Relaxed structures: Pt2CuZn

In Pt2CuZn, one Cu atom in 8 was replaced by Li or Pd. All runs used one cell of 32 atoms, in which the atoms and the lattice relaxed.

Pt2CuZn (P4/mmm), relaxed in r2SCAN+D3(BJ)-ATM+SOC:
{"group": "P4/mmm", "cell": {"a": 3.946, "c": 3.516}, "sites": [["Cu", "1a", 0, 0, 0], ["Pt", "2e", 0, 0.5, 0.5], ["Zn", "1c", 0.5, 0.5, 0]]}

Pt2CuZn (P4/mmm), relaxed in HISS:
{"group": "P4/mmm", "cell": {"a": 3.97, "c": 3.503}, "sites": [["Cu", "1a", 0, 0, 0], ["Pt", "2e", 0, 0.5, 0.5], ["Zn", "1c", 0.5, 0.5, 0]]}

Li substituting for Cu in Pt2CuZn (P4/mmm), 1 in 8, relaxed in r2SCAN:
{"group": "I4/mmm", "cell": {"a": 7.942, "c": 13.974}, "sites": [["Cu", "2b", 0, 0, 0.5], ["Cu", "4c", 0, 0.5, 0], ["Cu", "4d", 0, 0.5, 0.25], ["Cu", "4e", 0, 0, 0.2497], ["Li", "2a", 0, 0, 0], ["Pt", "16n", 0, 0.2496, 0.125], ["Pt", "16n", 0, 0.25, 0.3752], ["Zn", "8f", 0.25, 0.25, 0.25], ["Zn", "8h", 0.2493, 0.2493, 0]]}

Li substituting for Cu in Pt2CuZn (P4/mmm), 1 in 8, relaxed in PBEsol:
{"group": "I4/mmm", "cell": {"a": 7.887, "c": 13.967}, "sites": [["Cu", "2b", 0, 0, 0.5], ["Cu", "4c", 0, 0.5, 0], ["Cu", "4d", 0, 0.5, 0.25], ["Cu", "4e", 0, 0, 0.2498], ["Li", "2a", 0, 0, 0], ["Pt", "16n", 0, 0.2496, 0.1251], ["Pt", "16n", 0, 0.25, 0.3752], ["Zn", "8f", 0.25, 0.25, 0.25], ["Zn", "8h", 0.2493, 0.2493, 0]]}

Li substituting for Cu in Pt2CuZn (P4/mmm), 1 in 8, relaxed in r2SCAN+D3(BJ)-ATM+SOC:
{"group": "I4/mmm", "cell": {"a": 7.897, "c": 14.021}, "sites": [["Cu", "2b", 0, 0, 0.5], ["Cu", "4c", 0, 0.5, 0], ["Cu", "4d", 0, 0.5, 0.25], ["Cu", "4e", 0, 0, 0.2497], ["Li", "2a", 0, 0, 0], ["Pt", "16n", 0, 0.2496, 0.125], ["Pt", "16n", 0, 0.25, 0.3752], ["Zn", "8f", 0.25, 0.25, 0.25], ["Zn", "8h", 0.2492, 0.2492, 0]]}

Li substituting for Cu in Pt2CuZn (P4/mmm), 1 in 8, relaxed in HISS:
{"group": "I4/mmm", "cell": {"a": 7.938, "c": 13.995}, "sites": [["Cu", "2b", 0, 0, 0.5], ["Cu", "4c", 0, 0.5, 0], ["Cu", "4d", 0, 0.5, 0.25], ["Cu", "4e", 0, 0, 0.2496], ["Li", "2a", 0, 0, 0], ["Pt", "16n", 0, 0.2494, 0.1245], ["Pt", "16n", 0, 0.25, 0.375], ["Zn", "8f", 0.25, 0.25, 0.25], ["Zn", "8h", 0.2497, 0.2497, 0.5]]}

Li substituting for Cu in Pt2CuZn (P4/mmm), 1 in 8, relaxed in HSE06:
{"group": "I4/mmm", "cell": {"a": 7.957, "c": 14.044}, "sites": [["Cu", "2b", 0, 0, 0.5], ["Cu", "4c", 0, 0.5, 0], ["Cu", "4d", 0, 0.5, 0.25], ["Cu", "4e", 0, 0, 0.2497], ["Li", "2a", 0, 0, 0], ["Pt", "16n", 0, 0.2494, 0.1246], ["Pt", "16n", 0, 0.25, 0.3751], ["Zn", "8f", 0.25, 0.25, 0.25], ["Zn", "8h", 0.2499, 0.2499, 0]]}

Pd substituting for Cu in Pt2CuZn (P4/mmm), 1 in 8, relaxed in r2SCAN:
{"group": "I4/mmm", "cell": {"a": 7.897, "c": 14.295}, "sites": [["Cu", "2b", 0, 0, 0.5], ["Cu", "4c", 0, 0.5, 0], ["Cu", "4d", 0, 0.5, 0.25], ["Cu", "4e", 0, 0, 0.2508], ["Pd", "2a", 0, 0, 0], ["Pt", "16n", 0, 0.2495, 0.3756], ["Pt", "16n", 0, 0.2533, 0.1284], ["Zn", "8f", 0.25, 0.25, 0.25], ["Zn", "8h", 0.2482, 0.2482, 0]]}

Pd substituting for Cu in Pt2CuZn (P4/mmm), 1 in 8, relaxed in PBEsol:
{"group": "I4/mmm", "cell": {"a": 7.85, "c": 14.248}, "sites": [["Cu", "2b", 0, 0, 0.5], ["Cu", "4c", 0, 0.5, 0], ["Cu", "4d", 0, 0.5, 0.25], ["Cu", "4e", 0, 0, 0.2506], ["Pd", "2a", 0, 0, 0], ["Pt", "16n", 0, 0.2495, 0.3755], ["Pt", "16n", 0, 0.2531, 0.128], ["Zn", "8f", 0.25, 0.25, 0.25], ["Zn", "8h", 0.2485, 0.2485, 0]]}

Pd substituting for Cu in Pt2CuZn (P4/mmm), 1 in 8, relaxed in r2SCAN+D3(BJ)-ATM+SOC:
{"group": "I4/mmm", "cell": {"a": 7.86, "c": 14.32}, "sites": [["Cu", "2b", 0, 0, 0.5], ["Cu", "4c", 0, 0.5, 0], ["Cu", "4d", 0, 0.5, 0.25], ["Cu", "4e", 0, 0, 0.2507], ["Pd", "2a", 0, 0, 0], ["Pt", "16n", 0, 0.2495, 0.3755], ["Pt", "16n", 0, 0.2532, 0.1282], ["Zn", "8f", 0.25, 0.25, 0.25], ["Zn", "8h", 0.2484, 0.2484, 0]]}

Pd substituting for Cu in Pt2CuZn (P4/mmm), 1 in 8, relaxed in HISS:
{"group": "I4/mmm", "cell": {"a": 7.871, "c": 14.408}, "sites": [["Cu", "2b", 0, 0, 0.5], ["Cu", "4c", 0, 0.5, 0], ["Cu", "4d", 0, 0.5, 0.25], ["Cu", "4e", 0, 0, 0.2509], ["Pd", "2a", 0, 0, 0], ["Pt", "16n", 0, 0.2497, 0.3756], ["Pt", "16n", 0, 0.2528, 0.1282], ["Zn", "8f", 0.25, 0.25, 0.25], ["Zn", "8h", 0.2478, 0.2478, 0]]}

Pd substituting for Cu in Pt2CuZn (P4/mmm), 1 in 8, relaxed in HSE06:
{"group": "I4/mmm", "cell": {"a": 7.884, "c": 14.477}, "sites": [["Cu", "2b", 0, 0, 0.5], ["Cu", "4c", 0, 0.5, 0], ["Cu", "4d", 0, 0.5, 0.25], ["Cu", "4e", 0, 0, 0.2509], ["Pd", "2a", 0, 0, 0], ["Pt", "16n", 0, 0.2497, 0.3756], ["Pt", "16n", 0, 0.2529, 0.1282], ["Zn", "8f", 0.25, 0.25, 0.25], ["Zn", "8h", 0.2478, 0.2478, 0]]}
